Relaxed structures: NbW2Mo

In NbW2Mo, every W atom was replaced by Ti or Ta. Each began in the structure of NbW2Mo, and the atoms and the lattice relaxed within its symmetry.

NbW2Mo (Fm-3m), relaxed in rev-vdW-DF2 (VASP):
{"group": "Fm-3m", "cell": {"a": 6.377}, "sites": [["Mo", "4b", 0, 0, 0.5], ["Nb", "4a", 0, 0, 0], ["W", "8c", 0.25, 0.25, 0.25]]}

NbW2Mo (Fm-3m), relaxed in r2SCAN-L (VASP):
{"group": "Fm-3m", "cell": {"a": 6.406}, "sites": [["Mo", "4b", 0, 0, 0.5], ["Nb", "4a", 0, 0, 0], ["W", "8c", 0.25, 0.25, 0.25]]}

NbW2Mo (Fm-3m), relaxed in rSCAN (GPAW):
{"group": "Fm-3m", "cell": {"a": 6.378}, "sites": [["Mo", "4b", 0, 0, 0.5], ["Nb", "4a", 0, 0, 0], ["W", "8c", 0.25, 0.25, 0.25]]}

NbTi2Mo (Fm-3m), unstable to distortion according to a learned potential, relaxed in PBEsol (our DFT code):
{"group": "Fm-3m", "cell": {"a": 6.349}, "sites": [["Mo", "4b", 0, 0, 0.5], ["Nb", "4a", 0, 0, 0], ["Ti", "8c", 0.25, 0.25, 0.25]]}

NbTi2Mo (Fm-3m), unstable to distortion according to a learned potential, relaxed in rev-vdW-DF2 (VASP):
{"group": "Fm-3m", "cell": {"a": 6.389}, "sites": [["Mo", "4b", 0, 0, 0.5], ["Nb", "4a", 0, 0, 0], ["Ti", "8c", 0.25, 0.25, 0.25]]}

NbTi2Mo (Fm-3m), unstable to distortion according to a learned potential, relaxed in r2SCAN-L (VASP):
{"group": "Fm-3m", "cell": {"a": 6.426}, "sites": [["Mo", "4b", 0, 0, 0.5], ["Nb", "4a", 0, 0, 0], ["Ti", "8c", 0.25, 0.25, 0.25]]}

NbTi2Mo (Fm-3m), unstable to distortion according to a learned potential, relaxed in rSCAN (GPAW):
{"group": "Fm-3m", "cell": {"a": 6.4}, "sites": [["Mo", "4b", 0, 0, 0.5], ["Nb", "4a", 0, 0, 0], ["Ti", "8c", 0.25, 0.25, 0.25]]}

NbTa2Mo (Fm-3m), relaxed in PBEsol (our DFT code):
{"group": "Fm-3m", "cell": {"a": 6.464}, "sites": [["Mo", "4b", 0, 0, 0.5], ["Nb", "4a", 0, 0, 0], ["Ta", "8c", 0.25, 0.25, 0.25]]}

NbTa2Mo (Fm-3m), relaxed in rev-vdW-DF2 (VASP):
{"group": "Fm-3m", "cell": {"a": 6.506}, "sites": [["Mo", "4b", 0, 0, 0.5], ["Nb", "4a", 0, 0, 0], ["Ta", "8c", 0.25, 0.25, 0.25]]}

NbTa2Mo (Fm-3m), relaxed in r2SCAN-L (VASP):
{"group": "Fm-3m", "cell": {"a": 6.534}, "sites": [["Mo", "4b", 0, 0, 0.5], ["Nb", "4a", 0, 0, 0], ["Ta", "8c", 0.25, 0.25, 0.25]]}

NbTa2Mo (Fm-3m), relaxed in rSCAN (GPAW):
{"group": "Fm-3m", "cell": {"a": 6.507}, "sites": [["Mo", "4b", 0, 0, 0.5], ["Nb", "4a", 0, 0, 0], ["Ta", "8c", 0.25, 0.25, 0.25]]}

NbTa2Mo (Fm-3m), held on the lattice of NbW2Mo, relaxed in r2SCAN (our DFT code):
{"group": "Fm-3m", "cell": {"a": 6.383}, "sites": [["Mo", "4b", 0, 0, 0.5], ["Nb", "4a", 0, 0, 0], ["Ta", "8c", 0.25, 0.25, 0.25]]}

NbTa2Mo (Fm-3m), held on the lattice of NbW2Mo, relaxed in PBEsol (our DFT code):
{"group": "Fm-3m", "cell": {"a": 6.343}, "sites": [["Mo", "4b", 0, 0, 0.5], ["Nb", "4a", 0, 0, 0], ["Ta", "8c", 0.25, 0.25, 0.25]]}

NbTa2Mo (Fm-3m), held on the lattice of NbW2Mo, relaxed in rev-vdW-DF2 (VASP):
{"group": "Fm-3m", "cell": {"a": 6.377}, "sites": [["Mo", "4b", 0, 0, 0.5], ["Nb", "4a", 0, 0, 0], ["Ta", "8c", 0.25, 0.25, 0.25]]}

NbTa2Mo (Fm-3m), held on the lattice of NbW2Mo, relaxed in r2SCAN-L (VASP):
{"group": "Fm-3m", "cell": {"a": 6.406}, "sites": [["Mo", "4b", 0, 0, 0.5], ["Nb", "4a", 0, 0, 0], ["Ta", "8c", 0.25, 0.25, 0.25]]}

NbTa2Mo (Fm-3m), held on the lattice of NbW2Mo, relaxed in rSCAN (GPAW):
{"group": "Fm-3m", "cell": {"a": 6.378}, "sites": [["Mo", "4b", 0, 0, 0.5], ["Nb", "4a", 0, 0, 0], ["Ta", "8c", 0.25, 0.25, 0.25]]}
